Rh10ZnCd (I4/mmm)

This crystal was built from Rh5Zn (P4/mmm) by replacing 50% of the Zn by Cd in an ordered pattern.

The DFT code relaxed the cell in r2SCAN, with the DFT code's soft PAW datasets, plane waves to 500 eV, Gaussian smearing of 0.1 eV. A copy was also relaxed with the hybrid HSE06, PBEsol and the machine-learned potential PET-OMat-S.

Computing times, on virtual CPUs of a shared Intel Xeon server
Method | k-points | One run
r2SCAN | 8×8×8 | 6.4 min on 2 CPUs
PBEsol | 8×8×8 | 4.4 min on 2 CPUs
r2SCAN+D3(BJ)-ATM | 8×8×8 | 3.3 min on 2 CPUs
HSE06 | 8×8×8 | 4.5 min on 16 CPUs
PET-OMat-S | n/a | 1.1 s on 1 CPU
PBEsol+DMFT (w2dynamics) | 10×10×10 | not given
One run is the wall time to compute the 12-atom cell from scratch, at fixed geometry with those k-points, plus any analysis of its bands, orbitals and charges, which differs between methods. DMFT's k-points and times are for primitive cells, which can have fewer atoms, and one run covers its bands and all the iterations of its loop.

HSE06 tends to make a metal's bands too wide and its moments too large, so a GGA is often nearer to measurement. The density of states is a broadened average over interpolated bands, and can be 20% or more from the value at the Fermi level itself.

The crystal is tetragonal, I4/mmm (No. 139), with a = 3.842 Å, c = 22.955 Å. Its sites are Cd 2b (0, 0, 1/2); Zn 2a (0, 0, 0); Rh 4d (0, 1/2, 1/4), 8g (0, 1/2, 0.0876), 4e (0, 0, 0.3326), 4e (0, 0, 0.1674).

Property | Method and value
Formation energy (eV/atom) | r2SCAN gives −0.034, HSE06 gives −0.054, PBEsol gives −0.023, PET-OMat-S gives −0.023
Volume per atom (Å³) | r2SCAN gives 14.12, HSE06 gives 13.97, PBEsol gives 13.89, PET-OMat-S gives 14.52
Bulk modulus (GPa) | PBEsol gives 244, PET-OMat-S gives 203
Density of states within 0.4 eV of E_F (states/eV per atom) | r2SCAN gives 1.20, HSE06 gives 0.81, PBEsol gives 1.22
Shear modulus (GPa) | PBEsol gives 122, PET-OMat-S gives 99
Debye temperature from elasticity (K) | PBEsol gives 440, PET-OMat-S gives 400

It has no band gap in r2SCAN, and the states at the Fermi level are mainly Rh d. It has none in HSE06 either. Dynamical mean-field theory (PBEsol+DMFT in w2dynamics; U = 4.5 eV and J = 0.67 eV on Rh d) describes the paramagnet at 600 K. Such results depend on U and J. The paramagnet is a Fermi liquid. It has a mass enhancement of 1.2 and no large unscreened d moment.

At 0 K, r2SCAN finds no imaginary vibration at the zone centre. Its r2SCAN energy of mixing from Rh5Zn and Rh5Cd in the P4/mmm structure is +11 meV/atom.